Relaxed structures: In2AlGaN4

In In2AlGaN4, every In atom was replaced by Sc, Y or Sb. Each began in the structure of In2AlGaN4, and the atoms and the lattice relaxed within its symmetry.

Sc2AlGaN4 (Pm), relaxed in PBE (VASP):
{"group": "Pm", "cell": {"a": 5.891, "b": 3.36, "c": 10.348, "beta": 90.32}, "sites": [["Al", "1a", 0.1598, 0, 0.2428], ["Al", "1b", 0.6564, 0.5, 0.7558], ["Ga", "1a", 0.178, 0, 0.7526], ["Ga", "1b", 0.3321, 0.5, 0.0017], ["N", "1a", 0.1619, 0, 0.4277], ["N", "1a", 0.1874, 0, 0.9411], ["N", "1a", 0.8245, 0, 0.7138], ["N", "1a", 0.8525, 0, 0.1858], ["N", "1b", 0.3111, 0.5, 0.1949], ["N", "1b", 0.3412, 0.5, 0.6947], ["N", "1b", 0.6467, 0.5, 0.9408], ["N", "1b", 0.6711, 0.5, 0.4393], ["Sc", "1a", 0.8372, 0, 0.5021], ["Sc", "1a", 0.8379, 0, 0.9819], ["Sc", "1b", 0.333, 0.5, 0.4882], ["Sc", "1b", 0.6693, 0.5, 0.237]]}

Y2AlGaN4 (Pm), relaxed in PBE (VASP):
{"group": "Pm", "cell": {"a": 6.555, "b": 3.496, "c": 10.344, "beta": 90.13}, "sites": [["Al", "1a", 0.1474, 0, 0.2398], ["Al", "1b", 0.6314, 0.5, 0.7637], ["Ga", "1a", 0.2715, 0, 0.7668], ["Ga", "1b", 0.3346, 0.5, 0.0112], ["N", "1a", 0.1482, 0, 0.4246], ["N", "1a", 0.2085, 0, 0.9437], ["N", "1a", 0.7488, 0, 0.7288], ["N", "1a", 0.8747, 0, 0.1788], ["N", "1b", 0.2976, 0.5, 0.2003], ["N", "1b", 0.3531, 0.5, 0.6991], ["N", "1b", 0.6299, 0.5, 0.9575], ["N", "1b", 0.6667, 0.5, 0.4336], ["Y", "1a", 0.8305, 0, 0.5063], ["Y", "1a", 0.8487, 0, 0.9579], ["Y", "1b", 0.3331, 0.5, 0.471], ["Y", "1b", 0.6752, 0.5, 0.2169]]}

Y2AlGaN4 (Pm), held on the lattice of In2AlGaN4, relaxed in PBE (VASP):
{"group": "Pm", "cell": {"a": 5.859, "b": 3.363, "c": 10.982, "beta": 90.16}, "sites": [["Al", "1a", 0.1581, 0, 0.7673], ["Al", "1b", 0.6474, 0.5, 0.2373], ["Ga", "1a", 0.1771, 0, 0.2377], ["Ga", "1b", 0.3252, 0.5, 0.0015], ["N", "1a", 0.1821, 0, 0.5948], ["N", "1a", 0.1973, 0, 0.0647], ["N", "1a", 0.8208, 0, 0.2734], ["N", "1a", 0.8549, 0, 0.8169], ["N", "1b", 0.2946, 0.5, 0.8228], ["N", "1b", 0.3319, 0.5, 0.299], ["N", "1b", 0.6256, 0.5, 0.0687], ["N", "1b", 0.6893, 0.5, 0.5537], ["Y", "1a", 0.8327, 0, 0.0189], ["Y", "1a", 0.8637, 0, 0.483], ["Y", "1b", 0.3403, 0.5, 0.5047], ["Y", "1b", 0.6592, 0.5, 0.7554]]}
